Relaxed structures: In2AlBSb4

In In2AlBSb4, one B atom in 4 was replaced by Be, Si or Ga. All runs used one cell of 32 atoms, in which the atoms and the lattice relaxed.

In2AlBSb4 (Pmm2), relaxed in r2SCAN (our DFT code):
{"group": "Pmm2", "cell": {"a": 4.296, "b": 8.636, "c": 6.247}, "sites": [["Al", "1a", 0, 0, 0.007], ["B", "1b", 0, 0.5, 0.9879], ["In", "2h", 0.5, 0.27, 0.4988], ["Sb", "1c", 0.5, 0, 0.2551], ["Sb", "1d", 0.5, 0.5, 0.1833], ["Sb", "2g", 0, 0.275, 0.7846]]}

In2AlBSb4 (Pmm2), relaxed in PBEsol (our DFT code):
{"group": "Pmm2", "cell": {"a": 4.263, "b": 8.593, "c": 6.212}, "sites": [["Al", "1a", 0, 0, 0.0063], ["B", "1b", 0, 0.5, 0.9887], ["In", "2h", 0.5, 0.2715, 0.4982], ["Sb", "1c", 0.5, 0, 0.2574], ["Sb", "1d", 0.5, 0.5, 0.18], ["Sb", "2g", 0, 0.2761, 0.7856]]}

In2AlBSb4 (Pmm2), relaxed in r2SCAN+D3(BJ) (our DFT code):
{"group": "Pmm2", "cell": {"a": 4.272, "b": 8.591, "c": 6.218}, "sites": [["Al", "1a", 0, 0, 0.0063], ["B", "1b", 0, 0.5, 0.9885], ["In", "2h", 0.5, 0.27, 0.4987], ["Sb", "1c", 0.5, 0, 0.255], ["Sb", "1d", 0.5, 0.5, 0.1832], ["Sb", "2g", 0, 0.2749, 0.7848]]}

In2AlBSb4 (Pmm2), relaxed in HSE06 (our DFT code):
{"group": "Pmm2", "cell": {"a": 4.278, "b": 8.612, "c": 6.235}, "sites": [["Al", "1a", 0, 0, 0.0063], ["B", "1b", 0, 0.5, 0.9885], ["In", "2h", 0.5, 0.2698, 0.4988], ["Sb", "1c", 0.5, 0, 0.2551], ["Sb", "1d", 0.5, 0.5, 0.183], ["Sb", "2g", 0, 0.2758, 0.7848]]}

In2AlBSb4 (Pmm2), relaxed in LC-ωPBE+SOC (our DFT code):
{"group": "Pmm2", "cell": {"a": 4.193, "b": 8.483, "c": 6.12}, "sites": [["Al", "1a", 0, 0, 0.003], ["B", "1b", 0, 0.5, 0.9917], ["In", "2h", 0.5, 0.2686, 0.4982], ["Sb", "1c", 0.5, 0, 0.2558], ["Sb", "1d", 0.5, 0.5, 0.1865], ["Sb", "2g", 0, 0.2763, 0.7832]]}

In2AlBSb4 (Pmm2), relaxed in LDA (CP2K):
{"group": "Pmm2", "cell": {"a": 4.234, "b": 8.522, "c": 6.16}, "sites": [["Al", "1a", 0, 0, 0.0062], ["B", "1b", 0, 0.5, 0.989], ["In", "2h", 0.5, 0.2707, 0.4985], ["Sb", "1c", 0.5, 0, 0.2559], ["Sb", "1d", 0.5, 0.5, 0.1819], ["Sb", "2g", 0, 0.2754, 0.785]]}

Be substituting for B in In2AlBSb4 (Pmm2), 1 in 4, relaxed in r2SCAN (our DFT code):
{"group": "Fmm2", "cell": {"a": 17.237, "b": 17.324, "c": 12.508}, "sites": [["Al", "8b", 0.25, 0.25, 0.2467], ["Al", "8c", 0, 0.2465, 0.7504], ["B", "4a", 0, 0, 0.7557], ["B", "8d", 0.2447, 0, 0.752], ["Be", "4a", 0, 0, 0.2539], ["In", "16e", 0.1246, 0.1171, 0.4998], ["In", "16e", 0.1274, 0.1147, 0.0014], ["Sb", "8c", 0, 0.1102, 0.8609], ["Sb", "8c", 0, 0.1192, 0.359], ["Sb", "8d", 0.1219, 0, 0.6563], ["Sb", "8d", 0.1352, 0, 0.1573], ["Sb", "16e", 0.1248, 0.2497, 0.1244], ["Sb", "16e", 0.2499, 0.1124, 0.8557]]}

Be substituting for B in In2AlBSb4 (Pmm2), 1 in 4, relaxed in PBEsol (our DFT code):
{"group": "Fmm2", "cell": {"a": 17.106, "b": 17.223, "c": 12.439}, "sites": [["Al", "8b", 0.25, 0.25, 0.2469], ["Al", "8c", 0, 0.2462, 0.7509], ["B", "4a", 0, 0, 0.7553], ["B", "8d", 0.2441, 0, 0.752], ["Be", "4a", 0, 0, 0.2524], ["In", "16e", 0.1245, 0.1164, 0.4997], ["In", "16e", 0.1274, 0.114, 0.0019], ["Sb", "8c", 0, 0.1096, 0.861], ["Sb", "8c", 0, 0.1184, 0.358], ["Sb", "8d", 0.1217, 0, 0.6575], ["Sb", "8d", 0.1354, 0, 0.1593], ["Sb", "16e", 0.1247, 0.2497, 0.1233], ["Sb", "16e", 0.2498, 0.1119, 0.8554]]}

Be substituting for B in In2AlBSb4 (Pmm2), 1 in 4, relaxed in r2SCAN+D3(BJ) (our DFT code):
{"group": "Fmm2", "cell": {"a": 17.136, "b": 17.235, "c": 12.451}, "sites": [["Al", "8b", 0.25, 0.25, 0.2471], ["Al", "8c", 0, 0.2465, 0.7507], ["B", "4a", 0, 0, 0.7554], ["B", "8d", 0.2447, 0, 0.7519], ["Be", "4a", 0, 0, 0.2532], ["In", "16e", 0.1246, 0.117, 0.4998], ["In", "16e", 0.1273, 0.1147, 0.0016], ["Sb", "8c", 0, 0.1103, 0.8609], ["Sb", "8c", 0, 0.119, 0.3586], ["Sb", "8d", 0.1219, 0, 0.6563], ["Sb", "8d", 0.1349, 0, 0.1575], ["Sb", "16e", 0.1248, 0.2497, 0.1243], ["Sb", "16e", 0.2499, 0.1125, 0.8557]]}

Be substituting for B in In2AlBSb4 (Pmm2), 1 in 4, relaxed in HSE06 (our DFT code):
{"group": "Fmm2", "cell": {"a": 17.173, "b": 17.276, "c": 12.501}, "sites": [["Al", "8b", 0.25, 0.25, 0.247], ["Al", "8c", 0, 0.2465, 0.7508], ["B", "4a", 0, 0, 0.7553], ["B", "8d", 0.2444, 0, 0.7518], ["Be", "4a", 0, 0, 0.2534], ["In", "16e", 0.1246, 0.117, 0.4999], ["In", "16e", 0.1275, 0.1146, 0.0014], ["Sb", "8c", 0, 0.1098, 0.8606], ["Sb", "8c", 0, 0.1189, 0.3589], ["Sb", "8d", 0.1219, 0, 0.6568], ["Sb", "8d", 0.1355, 0, 0.1576], ["Sb", "16e", 0.1248, 0.2496, 0.1243], ["Sb", "16e", 0.2499, 0.112, 0.8554]]}

Si substituting for B in In2AlBSb4 (Pmm2), 1 in 4, relaxed in r2SCAN (our DFT code):
{"group": "Fmm2", "cell": {"a": 17.347, "b": 17.595, "c": 12.416}, "sites": [["Al", "8b", 0.25, 0.25, 0.2544], ["Al", "8d", 0.2446, 0, 0.7529], ["B", "4a", 0, 0, 0.7439], ["B", "8c", 0, 0.2388, 0.7457], ["In", "16e", 0.1151, 0.1276, 0.0001], ["In", "16e", 0.1166, 0.1266, 0.4993], ["Sb", "8c", 0, 0.1198, 0.8407], ["Sb", "8c", 0, 0.1447, 0.3455], ["Sb", "8d", 0.11, 0, 0.6373], ["Sb", "8d", 0.1218, 0, 0.1356], ["Sb", "16e", 0.1128, 0.2484, 0.6434], ["Sb", "16e", 0.2492, 0.1249, 0.875], ["Si", "4a", 0, 0, 0.2608]]}

Si substituting for B in In2AlBSb4 (Pmm2), 1 in 4, relaxed in PBEsol (our DFT code):
{"group": "Fmm2", "cell": {"a": 17.228, "b": 17.545, "c": 12.296}, "sites": [["Al", "8b", 0.25, 0.25, 0.255], ["Al", "8d", 0.2438, 0, 0.7523], ["B", "4a", 0, 0, 0.744], ["B", "8c", 0, 0.2359, 0.7457], ["In", "16e", 0.1141, 0.1275, 0.0019], ["In", "16e", 0.1153, 0.1265, 0.4975], ["Sb", "8c", 0, 0.1184, 0.8396], ["Sb", "8c", 0, 0.147, 0.3411], ["Sb", "8d", 0.1091, 0, 0.636], ["Sb", "8d", 0.1211, 0, 0.1374], ["Sb", "16e", 0.1123, 0.2473, 0.6436], ["Sb", "16e", 0.2486, 0.1246, 0.876], ["Si", "4a", 0, 0, 0.2659]]}

Si substituting for B in In2AlBSb4 (Pmm2), 1 in 4, relaxed in r2SCAN+D3(BJ) (our DFT code):
{"group": "Fmm2", "cell": {"a": 17.257, "b": 17.509, "c": 12.351}, "sites": [["Al", "8b", 0.25, 0.25, 0.2543], ["Al", "8d", 0.2445, 0, 0.7526], ["B", "4a", 0, 0, 0.7441], ["B", "8c", 0, 0.2383, 0.7457], ["In", "16e", 0.115, 0.1276, 0.0004], ["In", "16e", 0.1167, 0.1266, 0.499], ["Sb", "8c", 0, 0.1195, 0.8408], ["Sb", "8c", 0, 0.1452, 0.3452], ["Sb", "8d", 0.1101, 0, 0.6371], ["Sb", "8d", 0.1218, 0, 0.136], ["Sb", "16e", 0.1129, 0.2482, 0.6434], ["Sb", "16e", 0.249, 0.1248, 0.875], ["Si", "4a", 0, 0, 0.2618]]}

Si substituting for B in In2AlBSb4 (Pmm2), 1 in 4, relaxed in HSE06 (our DFT code):
{"group": "Fmm2", "cell": {"a": 17.306, "b": 17.543, "c": 12.389}, "sites": [["Al", "8b", 0.25, 0.25, 0.2542], ["Al", "8d", 0.2446, 0, 0.7526], ["B", "4a", 0, 0, 0.7441], ["B", "8c", 0, 0.2387, 0.7458], ["In", "16e", 0.1151, 0.1276, 0], ["In", "16e", 0.1166, 0.1267, 0.4993], ["Sb", "8c", 0, 0.1198, 0.8405], ["Sb", "8c", 0, 0.1451, 0.3454], ["Sb", "8d", 0.1096, 0, 0.6375], ["Sb", "8d", 0.1216, 0, 0.1355], ["Sb", "16e", 0.1123, 0.2484, 0.6435], ["Sb", "16e", 0.2492, 0.1249, 0.8751], ["Si", "4a", 0, 0, 0.261]]}

Ga substituting for B in In2AlBSb4 (Pmm2), 1 in 4, relaxed in r2SCAN (our DFT code):
{"group": "Fmm2", "cell": {"a": 17.378, "b": 17.439, "c": 12.527}, "sites": [["Al", "8b", 0.25, 0.25, 0.2467], ["Al", "8c", 0, 0.2437, 0.7477], ["B", "4a", 0, 0, 0.7566], ["B", "8d", 0.2429, 0, 0.7531], ["Ga", "4a", 0, 0, 0.2534], ["In", "16e", 0.1275, 0.1171, 0.5021], ["In", "16e", 0.1276, 0.1173, 0.9987], ["Sb", "8c", 0, 0.1098, 0.8609], ["Sb", "8c", 0, 0.1275, 0.3681], ["Sb", "8d", 0.1213, 0, 0.6571], ["Sb", "8d", 0.1413, 0, 0.1493], ["Sb", "16e", 0.1254, 0.2497, 0.1252], ["Sb", "16e", 0.2499, 0.1126, 0.8551]]}

Ga substituting for B in In2AlBSb4 (Pmm2), 1 in 4, relaxed in PBEsol (our DFT code):
{"group": "Fmm2", "cell": {"a": 17.261, "b": 17.368, "c": 12.453}, "sites": [["Al", "8b", 0.25, 0.25, 0.2471], ["Al", "8c", 0, 0.243, 0.748], ["B", "4a", 0, 0, 0.7562], ["B", "8d", 0.242, 0, 0.7529], ["Ga", "4a", 0, 0, 0.2532], ["In", "16e", 0.1278, 0.1164, 0.5022], ["In", "16e", 0.1278, 0.1168, 0.9992], ["Sb", "8c", 0, 0.109, 0.861], ["Sb", "8c", 0, 0.1276, 0.3679], ["Sb", "8d", 0.1208, 0, 0.6583], ["Sb", "8d", 0.1424, 0, 0.1506], ["Sb", "16e", 0.1254, 0.2499, 0.1242], ["Sb", "16e", 0.2498, 0.112, 0.8542]]}

Ga substituting for B in In2AlBSb4 (Pmm2), 1 in 4, relaxed in r2SCAN+D3(BJ) (our DFT code):
{"group": "Fmm2", "cell": {"a": 17.281, "b": 17.35, "c": 12.468}, "sites": [["Al", "8b", 0.25, 0.25, 0.2471], ["Al", "8c", 0, 0.2436, 0.7478], ["B", "4a", 0, 0, 0.7563], ["B", "8d", 0.2427, 0, 0.753], ["Ga", "4a", 0, 0, 0.2531], ["In", "16e", 0.1275, 0.1174, 0.9988], ["In", "16e", 0.1276, 0.117, 0.502], ["Sb", "8c", 0, 0.1099, 0.8608], ["Sb", "8c", 0, 0.1275, 0.3679], ["Sb", "8d", 0.1212, 0, 0.6571], ["Sb", "8d", 0.1412, 0, 0.1494], ["Sb", "16e", 0.1254, 0.2498, 0.1252], ["Sb", "16e", 0.2499, 0.1127, 0.855]]}

Ga substituting for B in In2AlBSb4 (Pmm2), 1 in 4, relaxed in HSE06 (our DFT code):
{"group": "Fmm2", "cell": {"a": 17.324, "b": 17.407, "c": 12.504}, "sites": [["Al", "8b", 0.25, 0.25, 0.2471], ["Al", "8c", 0, 0.2434, 0.7479], ["B", "4a", 0, 0, 0.7561], ["B", "8d", 0.2426, 0, 0.7528], ["Ga", "4a", 0, 0, 0.2534], ["In", "16e", 0.1276, 0.1171, 0.5023], ["In", "16e", 0.1277, 0.1173, 0.9987], ["Sb", "8c", 0, 0.1093, 0.8607], ["Sb", "8c", 0, 0.1276, 0.3684], ["Sb", "8d", 0.1212, 0, 0.6574], ["Sb", "8d", 0.1419, 0, 0.1492], ["Sb", "16e", 0.1255, 0.2497, 0.1251], ["Sb", "16e", 0.25, 0.1122, 0.8548]]}

Ga substituting for B in In2AlBSb4 (Pmm2), 1 in 4, relaxed in LC-ωPBE+SOC (our DFT code):
{"group": "Fmm2", "cell": {"a": 16.985, "b": 17.108, "c": 12.271}, "sites": [["Al", "8b", 0.25, 0.25, 0.2484], ["Al", "8c", 0, 0.2441, 0.7486], ["B", "4a", 0, 0, 0.7548], ["B", "8d", 0.2434, 0, 0.7523], ["Ga", "4a", 0, 0, 0.252], ["In", "16e", 0.1273, 0.1178, 0.9985], ["In", "16e", 0.1274, 0.1173, 0.5026], ["Sb", "8c", 0, 0.1095, 0.8611], ["Sb", "8c", 0, 0.1262, 0.3688], ["Sb", "8d", 0.1216, 0, 0.6562], ["Sb", "8d", 0.1405, 0, 0.1478], ["Sb", "16e", 0.1256, 0.2496, 0.1243], ["Sb", "16e", 0.2499, 0.1122, 0.3561]]}

Ga substituting for B in In2AlBSb4 (Pmm2), 1 in 4, relaxed in LDA (CP2K):
{"group": "Fmm2", "cell": {"a": 17.14, "b": 17.212, "c": 12.345}, "sites": [["Al", "8b", 0.25, 0.25, 0.247], ["Al", "8c", 0, 0.2433, 0.7478], ["B", "4a", 0, 0, 0.7561], ["B", "8d", 0.2425, 0, 0.7529], ["Ga", "4a", 0, 0, 0.2534], ["In", "16e", 0.1276, 0.1171, 0.9988], ["In", "16e", 0.1277, 0.1167, 0.5021], ["Sb", "8c", 0, 0.1095, 0.861], ["Sb", "8c", 0, 0.1276, 0.3682], ["Sb", "8d", 0.1211, 0, 0.6575], ["Sb", "8d", 0.1415, 0, 0.1498], ["Sb", "16e", 0.1254, 0.2498, 0.1248], ["Sb", "16e", 0.2499, 0.1124, 0.8548]]}
